Mg4AuAl (I422)

Mg4AuAl was built from Mg4PdAl (I422) by replacing Pd by Au.

Method
Our DFT code relaxed the cell in r2SCAN, with our DFT code's soft PAW datasets, plane waves to 500 eV, Gaussian smearing of 0.1 eV. A copy was also relaxed with the hybrid HSE06 (our DFT code).

Computing times, on virtual CPUs of a shared AMD EPYC server
Method | k-points | One run
r2SCAN (our DFT code) | 9×9×9 | 62 s on 1 CPU
SCAN (VASP) | 9×9×9 | not given
HSE06 (our DFT code) | 7×7×7 | 73 s on 4 CPUs
One run is the wall time to compute the 6-atom cell from scratch, at fixed geometry with those k-points, plus any analysis of its bands, orbitals and charges, which differs between methods.

The plasma energy is the unscreened one, from the bands' slopes on the Fermi surface, which was sampled on a fine grid of its own, and not on the k-mesh. It is not the plasmon's energy, which is shifted by transitions between bands. Among metals that have been measured, Drude fits to optical data mostly come within 10% of such values for simple and noble metals. They are up to about 40% lower for transition metals and their compounds, and lower still for strongly correlated ones. The mean over directions is a root mean square. Spin-orbit coupling can matter with Au: in tests on metals with 5d elements, it lowered the plasma energy by 5% typically and 17% at most. The resistivity is only the part that phonons cause in a perfect, ordered crystal, by the Boltzmann equation with harmonic phonons and no thermal expansion. In tests, half of 74 compounds measured 1.1 to 2 times r2SCAN's value, or 1.2 to 2.1 times PBEsol's, in part from their defects. A quarter measured more, carbides often several times as much, and a few about a third less than was computed. Spin-orbit coupling is left out, and can matter with Au: in tests with Ta, W, Re, Ir and Pt, leaving it out put the resistivity 4 to 36% low. The mean over directions is the inverse of the mean conductivity, and is near a polycrystal's value. HSE06 tends to make a metal's bands too wide and its moments too large, so a GGA is often nearer to measurement.

Properties
Property | Method and value
Formation energy (eV/atom) | r2SCAN gives −0.249, HSE06 gives −0.239
Volume per atom (Å³) | r2SCAN gives 20.20, HSE06 gives 20.47
Resistivity from phonons at 300 K (mean over directions), in μΩ cm | r2SCAN gives 10.14
Drude plasma energy (mean over directions), in eV | r2SCAN gives 6.27

It has no band gap in r2SCAN. It has none in HSE06 either.

Stability
At 0 K, r2SCAN finds no imaginary vibration in a supercell of 48 atoms.

Structure
The crystal is tetragonal (I422). Its primitive cell in JSON:
{"lattice_angstrom": [[-3.3771, 3.3771, 2.657], [3.3771, -3.3771, 2.657], [3.3771, 3.3771, -2.657]], "species": ["Mg", "Mg", "Mg", "Mg", "Al", "Au"], "fractional": [[0.0884, 0.5884, 0.1768], [0.5884, 0.4116, 0.5], [0.4116, 0.9116, 0.8232], [0.9116, 0.0884, 0.5], [0.5, 0.5, 0.0], [0.0, 0.0, 0.0]]}